TiPtTe4 (C2/m)

This crystal was modelled from PtTe2 (P-3m1) by replacing 50% of the Pt by Ti in an ordered pattern.

Method
Structure relaxed by PBE+D3(BJ) in the program VASP.

Computing times, on virtual CPUs of a shared server
Method | k-points | One run
PBE+D3(BJ) (VASP) | 10×10×10 | 3.1 min on 4 CPUs
r2SCAN+rVV10 (VASP) | 10×10×10 | 5.2 min on 8 CPUs
One run is the wall time to compute the 6-atom cell from scratch, at fixed geometry with those k-points, plus any analysis of its bands, orbitals and charges, which differs between methods.

A machine-learned potential finds that this structure, once disturbed, distorts and gains at least 33 meV per atom. The plasma energy is the unscreened one, from the bands' slopes on the Fermi surface, which was sampled on a fine grid of its own, and not on the k-mesh. It is not the plasmon's energy, which is shifted by transitions between bands. Among metals that have been measured, Drude fits to optical data mostly come within 10% of such values for simple and noble metals. They are up to about 40% lower for transition metals and their compounds, and lower still for strongly correlated ones. The mean over directions is a root mean square. Spin-orbit coupling can matter with Pt: in tests on metals with 5d elements, it lowered the plasma energy by 5% typically and 17% at most. The product ρλ of resistivity and mean free path follows from the Fermi surface alone, which was sampled on a fine grid of its own, and not on the k-mesh. It assumes one mean free path λ for all electrons, and gives neither ρ nor λ by itself. The smaller it is, the less resistivity a thin film's or wire's surfaces add. As a guide to real films it is rough: among metals that have been measured, fits to resistivity against thickness match it for some, and are larger for most, at times tenfold. The mean over directions is a harmonic one. Spin-orbit coupling can matter with Pt: in tests on W and Pt, it raised ρλ by 10 to 25%.

Structure
The crystal is monoclinic (C2/m). Its primitive cell in JSON:
{"lattice_angstrom": [[3.882, 0.0, 0.0], [-1.941, 3.348, 5.8734], [-1.941, -3.359, 5.8846]], "species": ["Te", "Te", "Te", "Te", "Ti", "Pt"], "fractional": [[0.8676, 0.5305, 0.2046], [0.365, 0.0335, 0.6965], [0.1324, 0.4695, 0.7954], [0.635, 0.9665, 0.3035], [0.0, 0.0, 0.0], [0.5, 0.5, 0.5]]}

Properties
Property | PBE+D3(BJ)
Formation energy (eV/atom) | −0.426
Volume per atom (Å³) | 25.51
Drude plasma energy (mean over directions), in eV | 2.89
Resistivity times mean free path, ρλ (mean over directions), in 10⁻¹⁶ Ω m² | 24.6

It has no band gap in PBE+D3(BJ), and the states at the Fermi level are mainly Ti d and Te p. Local-orbital optB88-vdW in the program CP2K disagrees on the volume per atom, giving 28.60 Å³.